Relaxed structures: Pb2TeS

In Pb2TeS, every Pb atom was replaced by Ge, Sn or Hg. Each began in the structure of Pb2TeS, and the atoms and the lattice relaxed within its symmetry.

Hg2TeS (P4/mmm), held on the lattice of Pb2TeS, relaxed in r2SCAN (VASP):
{"group": "P4/mmm", "cell": {"a": 4.44, "c": 6.3}, "sites": [["Hg", "1b", 0, 0, 0.5], ["Hg", "1c", 0.5, 0.5, 0], ["S", "1a", 0, 0, 0], ["Te", "1d", 0.5, 0.5, 0.5]]}
